Relaxed structures: SiO2

Hydrostatic pressure was applied to SiO2. The atoms and the lattice relaxed at each pressure.

SiO2 (I4/mmm), unstable to distortion according to a learned potential, relaxed in PBEsol (Quantum ESPRESSO):
{"group": "I4/mmm", "cell": {"a": 8.977, "c": 5.255}, "sites": [["O", "8f", 0.25, 0.25, 0.25], ["O", "8i", 0, 0.2095, 0], ["Si", "8h", 0.1769, 0.1769, 0]]}

SiO2 (I4/mmm), at 3 GPa, relaxed in PBEsol (Quantum ESPRESSO):
{"group": "I4/mmm", "cell": {"a": 8.894, "c": 5.236}, "sites": [["O", "8f", 0.25, 0.25, 0.25], ["O", "8i", 0, 0.2114, 0], ["Si", "8h", 0.1772, 0.1772, 0]]}

SiO2 (I4/mmm), at 6 GPa, relaxed in PBEsol (Quantum ESPRESSO):
{"group": "I4/mmm", "cell": {"a": 8.813, "c": 5.223}, "sites": [["O", "8f", 0.25, 0.25, 0.25], ["O", "8i", 0, 0.2134, 0], ["Si", "8h", 0.1776, 0.1776, 0]]}

SiO2 (I4/mmm), at 9 GPa, relaxed in PBEsol (Quantum ESPRESSO):
{"group": "I4/mmm", "cell": {"a": 8.732, "c": 5.214}, "sites": [["O", "8f", 0.25, 0.25, 0.25], ["O", "8i", 0, 0.2155, 0], ["Si", "8h", 0.178, 0.178, 0]]}

SiO2 (I4/mmm), at 12 GPa, relaxed in PBEsol (Quantum ESPRESSO):
{"group": "I4/mmm", "cell": {"a": 8.652, "c": 5.211}, "sites": [["O", "8f", 0.25, 0.25, 0.25], ["O", "8i", 0, 0.2178, 0], ["Si", "8h", 0.1784, 0.1784, 0]]}
